Relaxed structures: Ta2VFe

Superlattices of Ta2VFe and Ta2VRu were built with (001) interfaces. Each has n planes of Fe and then n of Ru, and n was varied. Each stands free: its atoms and lattice relaxed, so the two kinds of layer share one in-plane lattice. The two pure crystals are given unstrained, in the same structure.

Ta2VFe (P4/mmm), spin-polarized, relaxed in WC (GPAW):
{"group": "P4/mmm", "cell": {"a": 3.073, "c": 6.194}, "sites": [["Fe", "1d", 0.5, 0.5, 0.5], ["Ta", "2g", 0, 0, 0.2553], ["V", "1c", 0.5, 0.5, 0]]}

Ta4V2FeRu (P4/mmm), 1 + 1 superlattice, spin-polarized, relaxed in WC (GPAW):
{"group": "P4/mmm", "cell": {"a": 3.1, "c": 12.513}, "sites": [["Fe", "1d", 0.5, 0.5, 0.5], ["Ru", "1c", 0.5, 0.5, 0], ["Ta", "2g", 0, 0, 0.1293], ["Ta", "2g", 0, 0, 0.3797], ["V", "2h", 0.5, 0.5, 0.2541]]}

Ta4V2FeRu (P4/mmm), 1 + 1 superlattice, spin-polarized, relaxed in r2SCAN (VASP):
{"group": "P4/mmm", "cell": {"a": 3.117, "c": 12.613}, "sites": [["Fe", "1d", 0.5, 0.5, 0.5], ["Ru", "1c", 0.5, 0.5, 0], ["Ta", "2g", 0, 0, 0.1288], ["Ta", "2g", 0, 0, 0.3795], ["V", "2h", 0.5, 0.5, 0.2533]]}

Ta4V2FeRu (P4/mmm), 2 + 2 superlattice, spin-polarized, relaxed in PBEsol (VASP):
{"group": "P4/mmm", "cell": {"a": 3.093, "c": 24.929}, "sites": [["Fe", "2h", 0.5, 0.5, 0.3773], ["Ru", "2h", 0.5, 0.5, 0.1273], ["Ta", "2g", 0, 0, 0.0625], ["Ta", "2g", 0, 0, 0.192], ["Ta", "2g", 0, 0, 0.3171], ["Ta", "2g", 0, 0, 0.4374], ["V", "1c", 0.5, 0.5, 0], ["V", "1d", 0.5, 0.5, 0.5], ["V", "2h", 0.5, 0.5, 0.2544]]}

Ta4V2FeRu (P4/mmm), 2 + 2 superlattice, spin-polarized, relaxed in r2SCAN (VASP) (doubtful):
{"group": "P4/mmm", "cell": {"a": 3.116, "c": 25.282}, "sites": [["Fe", "2h", 0.5, 0.5, 0.3759], ["Ru", "2h", 0.5, 0.5, 0.1266], ["Ta", "2g", 0, 0, 0.0623], ["Ta", "2g", 0, 0, 0.1908], ["Ta", "2g", 0, 0, 0.316], ["Ta", "2g", 0, 0, 0.4362], ["V", "1c", 0.5, 0.5, 0], ["V", "1d", 0.5, 0.5, 0.5], ["V", "2h", 0.5, 0.5, 0.2529]]}

Ta2VRu (P4/mmm), relaxed in r2SCAN (VASP):
{"group": "P4/mmm", "cell": {"a": 3.133, "c": 6.369}, "sites": [["Ru", "1d", 0.5, 0.5, 0.5], ["Ta", "2g", 0, 0, 0.2459], ["V", "1c", 0.5, 0.5, 0]]}
